Crystal record: MnVCS (P3m1)

The starting structure is that of MoN (P6_3/mmc), with Mo replaced by equal parts of V and Mn and N replaced by equal parts of C and S in one ordered arrangement.

PBEsol: plane-wave DFT (Quantum ESPRESSO), gave the structure
PET-OMat-S: machine-learned potential, relaxed for itself

Computing times, on virtual CPUs of a shared server
Method | k-points | One run
PBEsol (Quantum ESPRESSO) | 15×15×4 | 4 min on 8 CPUs
PET-OMat-S | n/a | under 1 s on 1 CPU
One run is the wall time to compute the 8-atom cell from scratch, at fixed geometry with those k-points, plus any analysis of its bands, orbitals and charges, which differs between methods.

The density of states is a broadened average over interpolated bands, and can be 20% or more from the value at the Fermi level itself. The formation energy's elemental references include diamond-cubic C, antiferromagnetic fcc Mn and the S8 molecule. The spins were started parallel, and another order may lie lower.

Formation energy (eV/atom): PBEsol gives −0.371, PET-OMat-S gives −0.297
Bulk modulus (GPa): PET-OMat-S gives 176
Density of states within 0.4 eV of E_F (states/eV per atom): PBEsol gives 0.74

At 0 K, PET-OMat-S finds no imaginary vibration in a supercell of 32 atoms.

The crystal is trigonal (P3m1). Its primitive cell in fractional coordinates:
a, b, c = 2.919, 2.919, 11.289 Å; α, β, γ = 90°, 90°, 120°
C 0.6667 0.3333 0.6245
C 0.3333 0.6667 0.1242
S 0.3333 0.6667 0.3775
S 0.6667 0.3333 0.8684
V 0 0 0.2372
V 0 0 0.0102
Mn 0 0 0.7343
Mn 0 0 0.5237